Monoclinic In2AlBSb4 from first principles

In2AlBSb4 was derived from Ga2AlBN4 (Cm; itself made from GaN by substitution) by replacing Ga by In, then replacing N by Sb.

The geometry is from r2SCAN (our DFT code, 500 eV cutoff) under symmetry constraints. Values from PBEsol (our DFT code) and the machine-learned potential PET-OMAD-S follow a separate relaxation.

Computing times, on virtual CPUs of a shared Intel Xeon (Granite Rapids) server
Method | k-points | One run
r2SCAN (our DFT code) | 6×4×6 | 2.8 min on 2 CPUs
r2SCAN (VASP) | 6×4×6 | not given
PBEsol (our DFT code) | 6×4×6 | 2.1 min on 1 CPU
mBJ (VASP) | 6×4×6 | not given
PET-OMAD-S | n/a | under 1 s on 1 CPU
One run is the wall time to compute the 8-atom cell from scratch, at fixed geometry with those k-points, plus any analysis of its bands, orbitals and charges, which differs between methods.

The crystal is monoclinic (Cm). Its primitive cell in extended XYZ format, in Å:
8
Lattice="0 4.2995 0 -3.6448 0 6.6156 8.1835 -2.1498 -0.0391" pbc="T T T"
B -0.514 2.15 1.05
Sb 6.555 2.15 1.625
Sb 1.55 2.15 2.24
Sb 4.145 0 5.275
Sb -0.026 0 5.614
Al 1.846 0 3.818
In 3.907 2.15 0.663
In 5.694 2.15 4.348

Al has 4 Sb at 2.59 to 2.72 Å; In has 4 Sb at 2.73 to 2.86 Å; B has 4 Sb at 2.36 to 2.50 Å.

Property | r2SCAN | PBEsol | PET-OMAD-S
Formation energy (eV/atom) | 0.075 | 0.194 | 0.173
Volume per atom (Å³) | 29.02 | 28.43 | 28.37
Bulk modulus (GPa) | n/a | n/a | 51

It has no band gap in r2SCAN.

At 0 K, PET-OMAD-S finds no imaginary vibration in a supercell of 16 atoms. In r2SCAN it is unstable against its elements.